Relaxed structures: Mo3WTe2S2Se4

In Mo3WTe2S2Se4, every Mo atom was replaced by Nb, Sn or Re. Each began in the structure of Mo3WTe2S2Se4, and the atoms and the lattice relaxed within its symmetry.

Mo3WTe2S2Se4 (Pm), relaxed in r2SCAN+rVV10 (VASP):
{"group": "Pm", "cell": {"a": 5.75, "b": 3.328, "c": 13.456, "beta": 90.02}, "sites": [["Mo", "1a", 0.1817, 0, 0.2493], ["Mo", "1a", 0.8175, 0, 0.7501], ["Mo", "1b", 0.6818, 0.5, 0.2505], ["S", "1a", 0.8475, 0, 0.1398], ["S", "1b", 0.3477, 0.5, 0.36], ["Se", "1a", 0.1515, 0, 0.6287], ["Se", "1a", 0.8495, 0, 0.3749], ["Se", "1b", 0.3493, 0.5, 0.1249], ["Se", "1b", 0.6514, 0.5, 0.8718], ["Te", "1a", 0.1505, 0, 0.8916], ["Te", "1b", 0.6523, 0.5, 0.6082], ["W", "1b", 0.3194, 0.5, 0.7501]]}

Mo3WTe2S2Se4 (Pm), relaxed in rev-vdW-DF2 (VASP):
{"group": "Pm", "cell": {"a": 5.738, "b": 3.323, "c": 13.352, "beta": 90.01}, "sites": [["Mo", "1a", 0.1822, 0, 0.2494], ["Mo", "1a", 0.8173, 0, 0.7502], ["Mo", "1b", 0.6822, 0.5, 0.2505], ["S", "1a", 0.8478, 0, 0.1381], ["S", "1b", 0.3479, 0.5, 0.3619], ["Se", "1a", 0.151, 0, 0.6259], ["Se", "1a", 0.8499, 0, 0.3771], ["Se", "1b", 0.3499, 0.5, 0.1227], ["Se", "1b", 0.6512, 0.5, 0.8743], ["Te", "1a", 0.1497, 0, 0.894], ["Te", "1b", 0.6522, 0.5, 0.6059], ["W", "1b", 0.3188, 0.5, 0.75]]}

Nb3WTe2S2Se4 (Pm), relaxed in rev-vdW-DF2 (VASP):
{"group": "Pm", "cell": {"a": 5.935, "b": 3.405, "c": 13.196, "beta": 90.63}, "sites": [["Nb", "1a", 0.1824, 0, 0.2482], ["Nb", "1a", 0.799, 0, 0.7527], ["Nb", "1b", 0.6942, 0.5, 0.248], ["S", "1a", 0.8516, 0, 0.1325], ["S", "1b", 0.3591, 0.5, 0.3604], ["Se", "1a", 0.1446, 0, 0.6314], ["Se", "1a", 0.8578, 0, 0.3799], ["Se", "1b", 0.3536, 0.5, 0.1191], ["Se", "1b", 0.6473, 0.5, 0.8815], ["Te", "1a", 0.1491, 0, 0.8948], ["Te", "1b", 0.6344, 0.5, 0.5995], ["W", "1b", 0.3268, 0.5, 0.7521]]}

Sn3WTe2S2Se4 (Pm), relaxed in rev-vdW-DF2 (VASP):
{"group": "Pm", "cell": {"a": 6.782, "b": 3.65, "c": 12.755, "beta": 99.23}, "sites": [["S", "1a", 0.9543, 0, 0.1335], ["S", "1b", 0.1772, 0.5, 0.3709], ["Se", "1a", 0.1204, 0, 0.6219], ["Se", "1a", 0.6946, 0, 0.3814], ["Se", "1b", 0.4472, 0.5, 0.1264], ["Se", "1b", 0.6191, 0.5, 0.8735], ["Sn", "1a", 0.3149, 0, 0.2568], ["Sn", "1a", 0.812, 0, 0.7545], ["Sn", "1b", 0.8227, 0.5, 0.2492], ["Te", "1a", 0.2027, 0, 0.894], ["Te", "1b", 0.5378, 0.5, 0.5934], ["W", "1b", 0.297, 0.5, 0.7445]]}

Re3WTe2S2Se4 (Pm), unstable to distortion according to a learned potential, relaxed in rev-vdW-DF2 (VASP):
{"group": "Pm", "cell": {"a": 5.863, "b": 3.209, "c": 13.541, "beta": 92.65}, "sites": [["Re", "1a", 0.2351, 0, 0.7446], ["Re", "1a", 0.8474, 0, 0.2545], ["Re", "1b", 0.651, 0.5, 0.7447], ["S", "1a", 0.8852, 0, 0.8421], ["S", "1b", 0.3454, 0.5, 0.6241], ["Se", "1a", 0.1519, 0, 0.3903], ["Se", "1a", 0.8631, 0, 0.6311], ["Se", "1b", 0.3771, 0.5, 0.8815], ["Se", "1b", 0.6167, 0.5, 0.144], ["Te", "1a", 0.1177, 0, 0.1001], ["Te", "1b", 0.6452, 0.5, 0.3876], ["W", "1b", 0.2641, 0.5, 0.2553]]}

Sn3WTe2S2Se4 (Pm), held on the lattice of Mo3WTe2S2Se4, relaxed in r2SCAN+rVV10 (VASP):
{"group": "Pm", "cell": {"a": 5.75, "b": 3.328, "c": 13.456, "beta": 90.02}, "sites": [["S", "1a", 0.788, 0, 0.1408], ["S", "1b", 0.5243, 0.5, 0.3441], ["Se", "1a", 0.0345, 0, 0.4246], ["Se", "1a", 0.077, 0, 0.6496], ["Se", "1b", 0.2493, 0.5, 0.0621], ["Se", "1b", 0.5237, 0.5, 0.9302], ["Sn", "1a", 0.3903, 0, 0.2158], ["Sn", "1a", 0.6677, 0, 0.7396], ["Sn", "1b", 0.9261, 0.5, 0.2773], ["Te", "1a", 0.0229, 0, 0.8856], ["Te", "1b", 0.5071, 0.5, 0.5633], ["W", "1b", 0.2891, 0.5, 0.7671]]}

Sn3WTe2S2Se4 (Pm), held on the lattice of Mo3WTe2S2Se4, relaxed in rev-vdW-DF2 (VASP):
{"group": "Pm", "cell": {"a": 5.738, "b": 3.323, "c": 13.351, "beta": 90.01}, "sites": [["S", "1a", 0.7837, 0, 0.136], ["S", "1b", 0.5322, 0.5, 0.3485], ["Se", "1a", 0.0425, 0, 0.4313], ["Se", "1a", 0.0776, 0, 0.6474], ["Se", "1b", 0.2352, 0.5, 0.0604], ["Se", "1b", 0.5246, 0.5, 0.9307], ["Sn", "1a", 0.3879, 0, 0.218], ["Sn", "1a", 0.6655, 0, 0.7389], ["Sn", "1b", 0.9325, 0.5, 0.2757], ["Te", "1a", 0.0209, 0, 0.8868], ["Te", "1b", 0.5099, 0.5, 0.5596], ["W", "1b", 0.2876, 0.5, 0.7666]]}
